Magnetic moments of Hf9MoMn3P (P63/mmc)

The starting structure is that of Hf9Mo4As (P63/mmc), with the Mo on one of its sites replaced by Mn, and As replaced by P.

VASP relaxed the atoms and the lattice in PBE, with PBE PAW potentials (P, Mn_pv, Mo_pv, Hf_pv), a 520 eV cutoff, Gaussian smearing of 0.1 eV and 4×4×3 k-points along the computed cell's own vectors. The spins are collinear and spin–orbit coupling is left out, so no moment has an orbital part. An atom's moment is the part within a sphere round it, so the atoms' moments needn't add up to the cell's. In a test, such moments on V to Ni lay typically 0.2 to 0.4 μB from measured ordered moments. In a test, a search of spin orders like the one below ended with antiparallel spins for three in four known antiferromagnets, and with parallel ones for seven in eight ferromagnets.

Computing times, on virtual CPUs of a shared server
Method | k-points | Work | Runs | Total CPU time
PBE (VASP) | 4×4×3 | 1 cell of 28 atoms, relaxed | 7 | 16 h
A total includes any relaxation, mostly from another method's geometry, and further runs for band edges, spin states, other properties or references, whose cells and meshes can differ.

The PBE formation energy is against the pure elements, each relaxed by the same method, and has no fitted corrections. In a test on known compounds, such values lay typically 0.05 eV per atom from measured enthalpies, and over 0.18 in one case of ten. It doesn't show whether the crystal is stable against other compounds.

The crystal is hexagonal (P63/mmc). Its 28-atom cell in extended XYZ format, in Å:
28
Lattice="8.5032 0 0 -4.2516 7.364 0 0 0 8.3072" pbc="T T T"
P 0 4.909 2.077
P 4.252 2.455 6.23
Mn 2.903 6.585 6.23
Mn 1.349 0.779 2.077
Mn -2.903 6.585 6.23
Mn 0 1.557 6.23
Mn 4.252 5.807 2.077
Mn 7.155 0.779 2.077
Mo 0 0 4.154
Mo 0 0 0
Hf 6.012 1.439 4.552
Hf 1.76 5.925 0.398
Hf 2.492 1.439 4.552
Hf 4.252 4.487 4.552
Hf 0 2.877 0.398
Hf -1.76 5.925 0.398
Hf 1.76 5.925 3.756
Hf 0 2.877 3.756
Hf -1.76 5.925 3.756
Hf 6.012 1.439 7.909
Hf 4.252 4.487 7.909
Hf 2.492 1.439 7.909
Hf -1.642 3.961 6.23
Hf 5.893 3.403 2.077
Hf 1.642 3.961 6.23
Hf 0 6.805 6.23
Hf 4.252 0.559 2.077
Hf 2.61 3.403 2.077

Spin moments in μB, in the same order of atoms:
PBE: 0.00 0.00 1.11 −1.11 1.11 1.11 −1.11 −1.11 0.00 0.00 −0.01 0.01 −0.01 −0.01 0.01 0.01 0.01 0.01 0.01 −0.01 −0.01 −0.01 −0.12 0.12 −0.12 −0.12 0.12 0.12

Net spin moment of the 28-atom cell: PBE gives 0.00 μB
Formation energy: PBE gives −0.267 eV/atom
Volume: PBE gives 18.58 Å³ per atom

In PBE the state given has antiparallel spins that cancel, and no gap or one of under 0.1 eV. Its spins started with sizes of 4 μB on Mn. The crystal was first relaxed from a start with parallel spins, and two other patterns of signs were then tried at that geometry. The lower lay 2 meV per atom of Mn below the first state, so it was relaxed in its turn and is the one given. The first had no atom with a moment of 0.1 μB or more, with a net moment of 0.37 μB for this cell. So small a difference leaves the true order open. The relaxation kept the symmetry of the atoms and their starting spins. Any distortions of under 0.02 Å were then averaged out.